Relaxed structures: PbB4O7

In PbB4O7, one Pb atom in 4 was replaced by Ga or In. All runs used one cell of 48 atoms, in which the atoms and the lattice relaxed.

PbB4O7 (Pmn21), relaxed in HSE06:
{"group": "Pmn2_1", "cell": {"a": 10.864, "b": 4.456, "c": 4.244}, "sites": [["B", "4b", 0.1224, 0.6746, 0.492], ["B", "4b", 0.2485, 0.8241, 0.9645], ["O", "2a", 0, 0.762, 0.385], ["O", "4b", 0.137, 0.7329, 0.8227], ["O", "4b", 0.1453, 0.3618, 0.42], ["O", "4b", 0.2185, 0.8733, 0.3179], ["Pb", "2a", 0, 0.1948, 0.0049]]}

PbB4O7 (Pmn21), relaxed in PBEsol:
{"group": "Pmn2_1", "cell": {"a": 10.848, "b": 4.453, "c": 4.242}, "sites": [["B", "4b", 0.122, 0.6746, 0.4916], ["B", "4b", 0.2486, 0.824, 0.966], ["O", "2a", 0, 0.7657, 0.3832], ["O", "4b", 0.1361, 0.7308, 0.8253], ["O", "4b", 0.144, 0.36, 0.4187], ["O", "4b", 0.2198, 0.8711, 0.3206], ["Pb", "2a", 0, 0.1965, 0.9966]]}

PbB4O7 (Pmn21), relaxed in r2SCAN:
{"group": "Pmn2_1", "cell": {"a": 10.857, "b": 4.459, "c": 4.249}, "sites": [["B", "4b", 0.1221, 0.6741, 0.4923], ["B", "4b", 0.2485, 0.8233, 0.9651], ["O", "2a", 0, 0.7641, 0.385], ["O", "4b", 0.1367, 0.7304, 0.8242], ["O", "4b", 0.1446, 0.3608, 0.4188], ["O", "4b", 0.2194, 0.8719, 0.3195], ["Pb", "2a", 0, 0.1963, 0.9995]]}

PbB4O7 (Pmn21), relaxed in r2SCAN+rVV10:
{"group": "Pmn2_1", "cell": {"a": 10.815, "b": 4.445, "c": 4.236}, "sites": [["B", "4b", 0.1219, 0.6741, 0.4921], ["B", "4b", 0.2486, 0.823, 0.966], ["O", "2a", 0, 0.7666, 0.3843], ["O", "4b", 0.1363, 0.7284, 0.8258], ["O", "4b", 0.1438, 0.3599, 0.4176], ["O", "4b", 0.2203, 0.8706, 0.3211], ["Pb", "2a", 0, 0.1983, 0.9948]]}

PbB4O7 (Pmn21), relaxed in r2SCAN50:
{"group": "Pmn2_1", "cell": {"a": 10.753, "b": 4.412, "c": 4.198}, "sites": [["B", "4b", 0.1224, 0.6748, 0.4918], ["B", "4b", 0.2485, 0.8236, 0.9653], ["O", "2a", 0, 0.7642, 0.3844], ["O", "4b", 0.1369, 0.731, 0.8235], ["O", "4b", 0.1451, 0.3618, 0.4179], ["O", "4b", 0.2191, 0.8728, 0.3187], ["Pb", "2a", 0, 0.1968, 0.0054]]}

Ga substituting for Pb in PbB4O7 (Pmn21), 1 in 4, spin-polarized, relaxed in HSE06:
48
Lattice="0 4.4406 4.2367 0 -4.4443 4.2406 10.8288 0 0" pbc="T T T"
O 3.029 -0.578 0.791
O 7.8 -0.578 0.791
Pb 5.414 0.87 2.121
B 1.346 1.456 2.143
B 9.482 1.456 2.143
B 2.71 -0.766 2.287
B 8.119 -0.766 2.287
O 1.498 -1.576 2.502
O 9.331 -1.576 2.502
O 0 0.997 2.619
O 3.896 -1.222 2.883
O 6.933 -1.222 2.883
O 2.37 0.566 2.9
O 8.459 0.566 2.9
Ga 0 -0.753 3.588
Pb 0 3.564 4.161
B 4.078 -1.456 4.29
B 6.751 -1.456 4.29
B 4.088 2.989 4.288
B 6.741 2.989 4.288
B 2.681 -3.664 4.407
B 8.148 -3.664 4.407
B 2.683 0.779 4.416
B 8.146 0.779 4.416
O 3.842 -2.849 4.607
O 6.987 -2.849 4.607
O 3.854 1.594 4.583
O 6.975 1.594 4.583
O 5.414 -1.058 4.721
O 5.414 3.389 4.744
O 1.479 -3.257 5.001
O 9.35 -3.257 5.001
O 3.045 -0.566 5.029
O 7.784 -0.566 5.029
O 1.49 1.221 5.005
O 9.339 1.221 5.005
Pb 5.414 0.854 6.352
B 1.304 1.418 6.399
B 9.525 1.418 6.399
B 2.715 -0.786 6.513
B 8.114 -0.786 6.513
O 1.569 -1.619 6.722
O 9.26 -1.619 6.722
O 0 1.028 6.859
O 3.928 -1.187 7.125
O 6.901 -1.187 7.125
O 2.361 0.57 7.138
O 8.468 0.57 7.138

Ga substituting for Pb in PbB4O7 (Pmn21), 1 in 4, spin-polarized, relaxed in PBEsol:
48
Lattice="0 4.4358 4.2305 0 -4.4461 4.2414 10.8195 0 0" pbc="T T T"
O 3.015 -0.588 0.779
O 7.805 -0.588 0.779
B 1.342 1.459 2.14
B 9.478 1.459 2.14
Pb 5.41 0.871 2.153
B 2.708 -0.772 2.278
B 8.112 -0.772 2.278
O 1.49 -1.575 2.502
O 9.33 -1.575 2.502
O 0 0.999 2.621
O 3.904 -1.232 2.87
O 6.915 -1.232 2.87
O 2.379 0.571 2.887
O 8.44 0.571 2.887
Ga 0 -0.731 3.646
Pb 0 3.56 4.197
B 4.08 -1.459 4.289
B 6.739 -1.459 4.289
B 4.089 2.983 4.283
B 6.731 2.983 4.283
B 2.682 -3.666 4.4
B 8.138 -3.666 4.4
B 2.679 0.772 4.404
B 8.14 0.772 4.404
O 3.855 -2.859 4.61
O 6.965 -2.859 4.61
O 3.859 1.583 4.584
O 6.961 1.583 4.584
O 5.41 -1.044 4.725
O 5.41 3.394 4.747
O 1.471 -3.251 4.989
O 9.348 -3.251 4.989
O 3.03 -0.581 5.014
O 7.79 -0.581 5.014
O 1.472 1.211 4.989
O 9.348 1.211 4.989
Pb 5.41 0.856 6.379
B 1.297 1.411 6.398
B 9.522 1.411 6.398
B 2.714 -0.791 6.504
B 8.105 -0.791 6.504
O 1.559 -1.614 6.726
O 9.26 -1.614 6.726
O 0 1.007 6.868
O 3.937 -1.201 7.11
O 6.882 -1.201 7.11
O 2.375 0.573 7.122
O 8.445 0.573 7.122

Ga substituting for Pb in PbB4O7 (Pmn21), 1 in 4, spin-polarized, relaxed in r2SCAN:
48
Lattice="0 4.4438 4.24 0 -4.4478 4.2441 10.8241 0 0" pbc="T T T"
O 3.017 -0.586 0.786
O 7.807 -0.586 0.786
Pb 5.412 0.875 2.145
B 1.343 1.462 2.142
B 9.482 1.462 2.142
B 2.709 -0.769 2.287
B 8.115 -0.769 2.287
O 1.489 -1.573 2.51
O 9.335 -1.573 2.51
O 0 0.992 2.623
O 3.897 -1.235 2.88
O 6.927 -1.235 2.88
O 2.38 0.573 2.896
O 8.444 0.573 2.896
Ga 0 -0.751 3.608
Pb 0 3.562 4.187
B 4.079 -1.46 4.292
B 6.745 -1.46 4.292
B 4.089 2.988 4.29
B 6.735 2.988 4.29
B 2.679 -3.664 4.408
B 8.145 -3.664 4.408
B 2.682 0.782 4.417
B 8.142 0.782 4.417
O 3.847 -2.856 4.616
O 6.977 -2.856 4.616
O 3.86 1.591 4.592
O 6.964 1.591 4.592
O 5.412 -1.051 4.725
O 5.412 3.4 4.748
O 1.475 -3.249 4.999
O 9.349 -3.249 4.999
O 3.034 -0.573 5.027
O 7.79 -0.573 5.027
O 1.487 1.232 5.003
O 9.337 1.232 5.003
Pb 5.412 0.86 6.379
B 1.299 1.419 6.404
B 9.525 1.419 6.404
B 2.714 -0.79 6.515
B 8.111 -0.79 6.515
O 1.561 -1.616 6.731
O 9.263 -1.616 6.731
O 0 1.017 6.865
O 3.929 -1.2 7.125
O 6.895 -1.2 7.125
O 2.37 0.576 7.138
O 8.455 0.576 7.138

Ga substituting for Pb in PbB4O7 (Pmn21), 1 in 4, spin-polarized, relaxed in r2SCAN+rVV10:
48
Lattice="0 4.4294 4.2261 0 -4.4333 4.2303 10.7831 0 0" pbc="T T T"
O 2.996 -0.589 0.776
O 7.787 -0.589 0.776
B 1.334 1.459 2.134
B 9.449 1.459 2.134
Pb 5.392 0.879 2.159
B 2.698 -0.769 2.275
B 8.085 -0.769 2.275
O 1.478 -1.566 2.507
O 9.305 -1.566 2.507
O 0 0.981 2.618
O 3.887 -1.238 2.863
O 6.896 -1.238 2.863
O 2.38 0.576 2.879
O 8.403 0.576 2.879
Ga 0 -0.75 3.625
Pb 0 3.544 4.195
B 4.066 -1.455 4.279
B 6.717 -1.455 4.279
B 4.075 2.978 4.277
B 6.708 2.978 4.277
B 2.669 -3.65 4.389
B 8.114 -3.65 4.389
B 2.672 0.78 4.398
B 8.111 0.78 4.398
O 3.841 -2.851 4.605
O 6.942 -2.851 4.605
O 3.852 1.582 4.583
O 6.931 1.582 4.583
O 5.392 -1.036 4.712
O 5.392 3.399 4.734
O 1.465 -3.229 4.975
O 9.318 -3.229 4.975
O 3.013 -0.577 5.002
O 7.77 -0.577 5.002
O 1.475 1.232 4.98
O 9.308 1.232 4.98
Pb 5.392 0.864 6.38
B 1.293 1.414 6.384
B 9.49 1.414 6.384
B 2.702 -0.789 6.49
B 8.081 -0.789 6.49
O 1.546 -1.605 6.713
O 9.237 -1.605 6.713
O 0 1.003 6.847
O 3.917 -1.205 7.095
O 6.866 -1.205 7.095
O 2.37 0.58 7.107
O 8.413 0.58 7.107

Ga substituting for Pb in PbB4O7 (Pmn21), 1 in 4, spin-polarized, relaxed in r2SCAN50:
48
Lattice="0 4.396 4.1917 0 -4.3977 4.1935 10.7127 0 0" pbc="T T T"
O 2.987 -0.576 0.779
O 7.725 -0.576 0.779
Pb 5.356 0.872 2.098
B 1.329 1.44 2.121
B 9.384 1.44 2.121
B 2.677 -0.76 2.259
B 8.035 -0.76 2.259
O 1.473 -1.556 2.486
O 9.24 -1.556 2.486
O 0 0.969 2.595
O 3.85 -1.222 2.849
O 6.862 -1.222 2.849
O 2.352 0.565 2.865
O 8.36 0.565 2.865
Ga 0 -0.757 3.543
Pb 0 3.523 4.115
B 4.033 -1.441 4.244
B 6.68 -1.441 4.244
B 4.044 2.96 4.243
B 6.669 2.96 4.243
B 2.65 -3.625 4.355
B 8.063 -3.625 4.355
B 2.655 0.775 4.364
B 8.058 0.775 4.364
O 3.818 1.578 4.542
O 6.894 1.578 4.542
O 3.802 -2.82 4.568
O 6.911 -2.82 4.568
O 5.356 -1.038 4.67
O 5.356 3.367 4.694
O 1.461 -3.215 4.943
O 9.252 -3.215 4.943
O 1.477 1.224 4.948
O 9.235 1.224 4.948
O 3.005 -0.561 4.97
O 7.708 -0.561 4.97
Pb 5.356 0.857 6.283
B 1.29 1.407 6.331
B 9.423 1.407 6.331
B 2.684 -0.778 6.438
B 8.029 -0.778 6.438
O 1.545 -1.599 6.654
O 9.168 -1.599 6.654
O 0 1.007 6.785
O 3.883 -1.184 7.044
O 6.829 -1.184 7.044
O 2.342 0.569 7.058
O 8.371 0.569 7.058

In substituting for Pb in PbB4O7 (Pmn21), 1 in 4, spin-polarized, relaxed in HSE06:
48
Lattice="0 4.4404 4.2273 0 -4.4587 4.2465 10.8575 0 0" pbc="T T T"
O 3.05 -0.572 0.778
O 7.808 -0.572 0.778
Pb 5.429 0.852 2.103
B 1.339 1.461 2.138
B 9.518 1.461 2.138
B 2.72 -0.791 2.274
B 8.138 -0.791 2.274
O 1.543 -1.608 2.473
O 9.315 -1.608 2.473
O 0 1.05 2.603
O 3.924 -1.216 2.873
O 6.934 -1.216 2.873
O 2.37 0.553 2.892
O 8.488 0.553 2.892
In 0 -0.694 3.995
Pb 0 3.604 4.189
B 4.097 -1.464 4.277
B 6.76 -1.464 4.277
B 4.097 2.988 4.27
B 6.761 2.988 4.27
B 2.698 -3.677 4.401
B 8.159 -3.677 4.401
B 2.693 0.763 4.393
B 8.165 0.763 4.393
O 3.858 -2.857 4.594
O 7 -2.857 4.594
O 3.84 1.597 4.579
O 7.017 1.597 4.579
O 5.429 -1.066 4.716
O 5.429 3.37 4.73
O 1.491 -3.271 4.997
O 9.367 -3.271 4.997
O 3.061 -0.579 5.016
O 7.796 -0.579 5.016
O 1.469 1.154 4.99
O 9.388 1.154 4.99
Pb 5.429 0.85 6.336
B 1.313 1.42 6.399
B 9.545 1.42 6.399
B 2.734 -0.799 6.509
B 8.124 -0.799 6.509
O 1.588 -1.627 6.716
O 9.27 -1.627 6.716
O 0 1.024 6.856
O 3.947 -1.203 7.114
O 6.911 -1.203 7.114
O 2.375 0.554 7.128
O 8.483 0.554 7.128

In substituting for Pb in PbB4O7 (Pmn21), 1 in 4, spin-polarized, relaxed in PBEsol:
48
Lattice="0 4.4392 4.2271 0 -4.4548 4.2434 10.8425 0 0" pbc="T T T"
O 3.032 -0.58 0.765
O 7.81 -0.58 0.765
Pb 5.421 0.86 2.137
B 1.33 1.46 2.139
B 9.512 1.46 2.139
B 2.716 -0.789 2.266
B 8.126 -0.789 2.266
O 1.531 -1.6 2.474
O 9.311 -1.6 2.474
O 0 1.037 2.609
O 3.93 -1.221 2.86
O 6.913 -1.221 2.86
O 2.381 0.564 2.879
O 8.462 0.564 2.879
In 0 -0.719 4.051
Pb 0 3.59 4.228
B 4.096 -1.46 4.276
B 6.746 -1.46 4.276
B 4.095 2.988 4.27
B 6.747 2.988 4.27
B 2.695 -3.672 4.391
B 8.147 -3.672 4.391
B 2.689 0.763 4.384
B 8.153 0.763 4.384
O 3.867 -2.861 4.594
O 6.976 -2.861 4.594
O 3.847 1.59 4.584
O 6.995 1.59 4.584
O 5.421 -1.047 4.722
O 5.421 3.385 4.735
O 1.479 -3.257 4.982
O 9.364 -3.257 4.982
O 3.043 -0.587 5.001
O 7.799 -0.587 5.001
O 1.457 1.163 4.978
O 9.386 1.163 4.978
Pb 5.421 0.859 6.368
B 1.308 1.421 6.4
B 9.535 1.421 6.4
B 2.728 -0.796 6.499
B 8.115 -0.796 6.499
O 1.569 -1.614 6.715
O 9.273 -1.614 6.715
O 0 1.013 6.866
O 3.95 -1.21 7.099
O 6.893 -1.21 7.099
O 2.386 0.565 7.114
O 8.457 0.565 7.114

In substituting for Pb in PbB4O7 (Pmn21), 1 in 4, spin-polarized, relaxed in r2SCAN:
48
Lattice="0 4.4443 4.2322 0 -4.4612 4.2499 10.852 0 0" pbc="T T T"
O 3.038 -0.578 0.772
O 7.814 -0.578 0.772
Pb 5.426 0.861 2.127
B 1.335 1.466 2.138
B 9.517 1.466 2.138
B 2.719 -0.794 2.274
B 8.133 -0.794 2.274
O 1.535 -1.604 2.479
O 9.317 -1.604 2.479
O 0 1.042 2.606
O 3.925 -1.227 2.869
O 6.927 -1.227 2.869
O 2.379 0.56 2.889
O 8.473 0.56 2.889
In 0 -0.705 4.015
Pb 0 3.598 4.215
B 4.098 -1.466 4.28
B 6.754 -1.466 4.28
B 4.098 2.988 4.274
B 6.754 2.988 4.274
B 2.697 -3.675 4.402
B 8.155 -3.675 4.402
B 2.691 0.767 4.395
B 8.161 0.767 4.395
O 3.864 -2.863 4.602
O 6.988 -2.863 4.602
O 3.845 1.595 4.59
O 7.007 1.595 4.59
O 5.426 -1.057 4.721
O 5.426 3.382 4.735
O 1.488 -3.261 4.995
O 9.364 -3.261 4.995
O 3.05 -0.585 5.014
O 7.802 -0.585 5.014
O 1.464 1.166 4.989
O 9.388 1.166 4.989
Pb 5.426 0.859 6.364
B 1.309 1.423 6.406
B 9.543 1.423 6.406
B 2.732 -0.801 6.512
B 8.12 -0.801 6.512
O 1.579 -1.622 6.727
O 9.273 -1.622 6.727
O 0 1.02 6.868
O 3.948 -1.214 7.115
O 6.904 -1.214 7.115
O 2.384 0.562 7.128
O 8.468 0.562 7.128

In substituting for Pb in PbB4O7 (Pmn21), 1 in 4, spin-polarized, relaxed in r2SCAN+rVV10:
48
Lattice="0 4.4298 4.2191 0 -4.4461 4.2362 10.8112 0 0" pbc="T T T"
O 3.016 -0.582 0.763
O 7.795 -0.582 0.763
Pb 5.406 0.864 2.142
B 1.327 1.462 2.131
B 9.484 1.462 2.131
B 2.708 -0.792 2.263
B 8.103 -0.792 2.263
O 1.521 -1.595 2.477
O 9.29 -1.595 2.477
O 0 1.027 2.6
O 3.914 -1.231 2.853
O 6.897 -1.231 2.853
O 2.38 0.564 2.873
O 8.431 0.564 2.873
In 0 -0.709 4.03
Pb 0 3.577 4.224
B 4.084 -1.461 4.267
B 6.727 -1.461 4.267
B 4.084 2.979 4.261
B 6.727 2.979 4.261
B 2.687 -3.661 4.384
B 8.124 -3.661 4.384
B 2.682 0.766 4.377
B 8.129 0.766 4.377
O 3.858 -2.857 4.592
O 6.954 -2.857 4.592
O 3.838 1.586 4.581
O 6.973 1.586 4.581
O 5.406 -1.041 4.708
O 5.406 3.383 4.723
O 1.478 -3.239 4.971
O 9.334 -3.239 4.971
O 3.029 -0.589 4.991
O 7.783 -0.589 4.991
O 1.455 1.17 4.967
O 9.356 1.17 4.967
Pb 5.406 0.862 6.365
B 1.303 1.419 6.386
B 9.509 1.419 6.386
B 2.72 -0.8 6.488
B 8.091 -0.8 6.488
O 1.564 -1.612 6.711
O 9.247 -1.612 6.711
O 0 1.004 6.847
O 3.936 -1.218 7.085
O 6.875 -1.218 7.085
O 2.384 0.566 7.099
O 8.427 0.566 7.099

In substituting for Pb in PbB4O7 (Pmn21), 1 in 4, spin-polarized, relaxed in r2SCAN50:
48
Lattice="0 4.3943 4.1801 0 -4.4146 4.2014 10.7477 0 0" pbc="T T T"
O 3.011 -0.57 0.767
O 7.736 -0.57 0.767
Pb 5.374 0.854 2.079
B 1.327 1.446 2.115
B 9.421 1.446 2.115
B 2.691 -0.786 2.247
B 8.057 -0.786 2.247
O 1.52 -1.59 2.458
O 9.228 -1.59 2.458
O 0 1.026 2.578
O 3.881 -1.217 2.838
O 6.866 -1.217 2.838
O 2.352 0.548 2.858
O 8.396 0.548 2.858
In 0 -0.691 3.931
Pb 0 3.56 4.138
B 4.055 -1.45 4.232
B 6.693 -1.45 4.232
B 4.055 2.957 4.224
B 6.692 2.957 4.224
B 2.665 0.756 4.343
B 8.082 0.756 4.343
B 2.671 -3.639 4.351
B 8.077 -3.639 4.351
O 3.804 1.579 4.537
O 6.943 1.579 4.537
O 3.821 -2.831 4.554
O 6.926 -2.831 4.554
O 5.374 -1.048 4.666
O 5.374 3.345 4.681
O 1.475 -3.23 4.941
O 9.272 -3.23 4.941
O 1.454 1.15 4.932
O 9.293 1.15 4.932
O 3.025 -0.577 4.958
O 7.723 -0.577 4.958
Pb 5.374 0.849 6.266
B 1.299 1.403 6.329
B 9.448 1.403 6.329
B 2.707 -0.793 6.435
B 8.041 -0.793 6.435
O 1.571 -1.612 6.655
O 9.177 -1.612 6.655
O 0 0.999 6.781
O 3.908 -1.2 7.034
O 6.839 -1.2 7.034
O 2.357 0.55 7.047
O 8.39 0.55 7.047
